Trigonal La6Al7 from first principles

The starting structure is a calculated one from the Alexandria database (agm003212919).

Method
Our DFT code relaxed the cell in r2SCAN, with our DFT code's soft PAW datasets, plane waves to 500 eV, Gaussian smearing of 0.1 eV. That geometry also served for the hybrid HSE06 (our DFT code). A copy was also relaxed with PBEsol (our DFT code) and the machine-learned potential PET-OMAD-S.

Computing times, on virtual CPUs of a shared AMD EPYC server
Method | k-points | One run
r2SCAN (our DFT code) | 6×6×6 | 94 s on 1 CPU
r2SCAN (VASP) | 6×6×6 | not given
PBEsol (our DFT code) | 6×6×6 | 55 s on 1 CPU
r2SCAN+rVV10 (our DFT code) | 6×6×6 | 58 s on 1 CPU
HSE06 (our DFT code) | 6×6×6 | 92 s on 8 CPUs
PET-OMAD-S | n/a | under 1 s on 1 CPU
One run is the wall time to compute the 13-atom cell from scratch, at fixed geometry with those k-points, plus any analysis of its bands, orbitals and charges, which differs between methods.

HSE06 tends to make a metal's bands too wide and its moments too large, so a GGA is often nearer to measurement. The density of states is a broadened average over interpolated bands, and can be 20% or more from the value at the Fermi level itself.

Structure
The crystal is trigonal, R-3m (No. 166, hexagonal axes), with a = 5.861 Å, c = 33.059 Å. Its sites are Al 3a (0, 0, 0), 18h (0.3377, 0.1688, 0.0696); La 6c (0, 0, 0.1646), 6c (0, 0, 0.3536), 6c (0, 0, 0.4466).

Properties
Property | Method and value
Formation energy (eV/atom) | r2SCAN gives −0.424, PBEsol gives −0.392, PET-OMAD-S gives −0.384
Volume per atom (Å³) | r2SCAN gives 25.22, PBEsol gives 24.27, PET-OMAD-S gives 24.25
Bulk modulus (GPa) | PBEsol gives 59, PET-OMAD-S gives 51
Density of states within 0.4 eV of E_F (states/eV per atom) | r2SCAN gives 0.65, HSE06 gives 0.54, PBEsol gives 0.73
Shear modulus (GPa) | PBEsol gives 34, PET-OMAD-S gives 22
Debye temperature from elasticity (K) | PBEsol gives 286, PET-OMAD-S gives 231
Highest phonon at Γ (cm⁻¹) | PBEsol gives 293, PET-OMAD-S gives 262

It has no band gap in r2SCAN, and the states at the Fermi level are mainly La d. It has none in HSE06 either.

Stability
At 0 K, PBEsol finds no imaginary vibration at the zone centre.